ZnC4H4SeS3 (P1)

ZnC4H4SeS3 was modelled from ZnC4H4O4 (C2) by replacing O by S, then replacing 25% of the S by Se in an ordered pattern.

Our DFT code relaxed the cell in r2SCAN, with our DFT code's soft PAW datasets, plane waves to 500 eV, Gaussian smearing of 0.02 eV. That geometry also served for the hybrid HSE06 (VASP). A copy was also relaxed with PBEsol (our DFT code).

Computing times, on virtual CPUs of a shared Intel Xeon server
Method | k-points | One run
r2SCAN (our DFT code) | 5×5×4 | 3.3 min on 2 CPUs
PBEsol (our DFT code) | 5×5×4 | 3.1 min on 1 CPU
MGGAC (VASP) | 5×5×4 | not given
HSE06 (VASP) | 3×3×2 | not given
DD-PBE0 (our DFT code) | 3×3×2 | 3.5 min on 1 CPU
One run is the wall time to compute the 13-atom cell from scratch, at fixed geometry with those k-points, plus any analysis of its bands, orbitals and charges, which differs between methods. One run of DD-PBE0 (our DFT code) leaves out the run for its permittivity.

The formation energy's elemental references include diamond-cubic C and the S8 molecule.

The crystal is triclinic (P1). Its primitive cell in POSCAR format:
ZnC4H4SeS3
1.0
4.4957 -3.6355 -0.4304
4.6087 3.7732 -0.4902
-3.1263 -0.0985 6.9775
H C Se S Zn
4 4 1 3 1
Direct
0.7044 0.4782 0.6719
0.5161 0.2896 0.3252
0.6674 0.7084 0.5761
0.274 0.3453 0.4239
0.5636 0.5968 0.5999
0.3973 0.436 0.3987
0.4441 0.7619 0.7556
0.2389 0.5488 0.2438
0.2956 0.8644 0.2956
0.148 0.716 0.7146
0.0299 0.3841 0.0328
0.6118 0.9742 0.9637
0.0378 0.9673 0.9981

Property | r2SCAN | HSE06 | PBEsol
Band gap (eV) | 2.42 | 3.09 | 2.04
Formation energy (eV/atom) | −0.077 | n/a | −0.027
Volume per atom (Å³) | 17.28 | n/a | 16.80
Mean static permittivity | 4.6 | n/a | 5.0
Bulk modulus (GPa) | n/a | n/a | 18

In r2SCAN the gap is direct; the valence edge is mainly S p and Se p; the conduction edge is mainly C p and S p. The hybrid DD-PBE0 in our DFT code disagrees on the band gap, giving 3.94 eV.

At 0 K, r2SCAN finds no imaginary vibration at the zone centre.